Magnetic moments of Pb4Fe6O13 (Fmm2)

The starting structure is that of Ca4Al6O13 (I-43m), with Al replaced by Fe, and Ca replaced by Pb.

Method
VASP relaxed the atoms and the lattice in PBE+U, with PBE PAW potentials (O, Fe_pv, Pb_d), a 520 eV cutoff, Gaussian smearing of 0.05 eV, U = 5.3 eV on Fe d and 4×4×4 k-points along the computed cell's own vectors. r2SCAN was run once at that geometry, with no U, from the same starting spins. The spins are collinear and spin–orbit coupling is left out, so no moment has an orbital part. An atom's moment is the part within a sphere round it, so the atoms' moments needn't add up to the cell's. In a test, such moments on V to Ni lay typically 0.2 to 0.4 μB from measured ordered moments. In a test, a search of spin orders like the one below ended with antiparallel spins for three in four known antiferromagnets, and with parallel ones for seven in eight ferromagnets.

Computing times, on virtual CPUs of a shared Intel Xeon server
Method | k-points | Work | Runs | Total CPU time
PBE+U (VASP) | 4×4×4 | 1 cell of 23 atoms, relaxed | 10 | 9.3 h
r2SCAN (VASP) | 4×4×4 | 1 cell of 23 atoms, fixed geometry | 1 | 3 h
A total includes any relaxation, mostly from another method's geometry, and further runs for band edges, spin states, other properties or references, whose cells and meshes can differ.

A machine-learned potential finds that the relaxed structure, once disturbed, distorts and gains about 6 meV per atom or more. The PBE+U formation energy is against the pure elements, each relaxed by the same method but with no U on Fe. It includes the fitted corrections of Wang et al. (2021) that the Materials Project uses: −0.687 eV for each O and −2.256 eV for each Fe. In a test on known compounds, such values lay typically 0.05 eV per atom from measured enthalpies, and over 0.18 in one case of ten. It doesn't show whether the crystal is stable against other compounds.

Structure
The crystal is orthorhombic (Fmm2). Its 23-atom cell in extended XYZ format, in Å:
23
Lattice="-4.8034 4.8034 4.7505 4.8034 -4.8034 4.7505 4.7044 4.7044 -4.7505" pbc="T T T"
O 0 0 0.346
O 1.262 3.922 1.292
O -0.921 3.385 3.367
O 3.417 3.417 -0.802
O -1.393 1.393 5.618
O 0.822 6.122 3.367
O 0.782 3.443 6.042
O 3.922 1.262 1.292
O 1.287 1.287 3.948
O 1.393 -1.393 5.618
O 3.385 -0.921 3.367
O 6.122 0.822 3.367
O 3.443 0.782 6.042
Fe -0.049 4.754 2.336
Fe -0.032 2.374 4.741
Fe 4.737 2.331 -0.01
Fe 2.374 -0.032 4.741
Fe 2.331 4.737 -0.01
Fe 4.754 -0.049 2.336
Pb 3.258 -3.258 3.256
Pb -3.258 3.258 3.256
Pb 3.277 3.277 -3.252
Pb 1.428 1.428 1.499

Spin moments in μB, in the same order of atoms:
PBE+U: 0.00 0.01 0.20 0.00 0.00 0.20 −0.01 −0.01 0.00 0.00 −0.20 −0.20 0.01 4.19 4.16 4.16 −4.16 −4.16 −4.19 0.00 0.00 0.00 0.00
r2SCAN: 0.00 0.01 0.27 0.00 0.00 0.27 −0.01 −0.01 0.00 0.00 −0.27 −0.27 0.01 3.95 3.90 3.90 −3.90 −3.90 −3.95 0.00 0.00 0.00 0.00

Results
Property | Method and value
Net spin moment of the 23-atom cell | PBE+U gives 0.00 μB, r2SCAN gives 0.00 μB
Formation energy | PBE+U gives −1.562 eV/atom
Volume | PBE+U gives 18.67 Å³ per atom

In PBE+U the state given has antiparallel spins that cancel, and a gap at the computed k-points. Its spins started with sizes of 5 μB on Fe. The crystal was first relaxed from a start with parallel spins, and two other patterns of signs were then tried at that geometry. The lower lay 169 meV per atom of Fe below the first state, so it was relaxed in its turn and is the one given. The first had parallel spins, with a net moment of 30.00 μB for this cell. An order that wasn't tried may lie lower. The relaxation kept the symmetry of the atoms and their starting spins. Any distortions of under 0.02 Å were then averaged out. The crystal started in the space group I-43m and ended in Fmm2. That change may belong to this one state at 0 K, and need not be seen in a sample.